Relaxed structures: MgZn3S2Se2

Hydrostatic pressure was applied to MgZn3S2Se2. The atoms and the lattice relaxed at each pressure.

MgZn3S2Se2 (P3m1), relaxed in PBEsol (GPAW):
{"group": "P3m1", "cell": {"a": 3.937, "c": 12.885}, "sites": [["Mg", "1a", 0, 0, 0.4939], ["S", "1b", "1/3", "2/3", 0.4302], ["S", "1c", "2/3", "1/3", 0.9417], ["Se", "1a", 0, 0, 0.1842], ["Se", "1a", 0, 0, 0.694], ["Zn", "1a", 0, 0, 0.9945], ["Zn", "1b", "1/3", "2/3", 0.2503], ["Zn", "1c", "2/3", "1/3", 0.7612]]}

MgZn3S2Se2 (P3m1), at 2 GPa, relaxed in PBEsol (GPAW):
{"group": "P3m1", "cell": {"a": 3.899, "c": 12.766}, "sites": [["Mg", "1a", 0, 0, 0.4941], ["S", "1b", "1/3", "2/3", 0.4305], ["S", "1c", "2/3", "1/3", 0.9418], ["Se", "1a", 0, 0, 0.184], ["Se", "1a", 0, 0, 0.6937], ["Zn", "1a", 0, 0, 0.9943], ["Zn", "1b", "1/3", "2/3", 0.2504], ["Zn", "1c", "2/3", "1/3", 0.7612]]}

MgZn3S2Se2 (P3m1), at 4 GPa, relaxed in PBEsol (GPAW):
{"group": "P3m1", "cell": {"a": 3.866, "c": 12.662}, "sites": [["Mg", "1a", 0, 0, 0.4944], ["S", "1b", "1/3", "2/3", 0.4307], ["S", "1c", "2/3", "1/3", 0.9419], ["Se", "1a", 0, 0, 0.1839], ["Se", "1a", 0, 0, 0.6934], ["Zn", "1a", 0, 0, 0.9941], ["Zn", "1b", "1/3", "2/3", 0.2505], ["Zn", "1c", "2/3", "1/3", 0.7612]]}

MgZn3S2Se2 (P3m1), at 8 GPa, relaxed in PBEsol (GPAW):
{"group": "P3m1", "cell": {"a": 3.808, "c": 12.484}, "sites": [["Mg", "1a", 0, 0, 0.4947], ["S", "1b", "1/3", "2/3", 0.431], ["S", "1c", "2/3", "1/3", 0.9421], ["Se", "1a", 0, 0, 0.1835], ["Se", "1a", 0, 0, 0.6929], ["Zn", "1a", 0, 0, 0.9937], ["Zn", "1b", "1/3", "2/3", 0.2508], ["Zn", "1c", "2/3", "1/3", 0.7613]]}
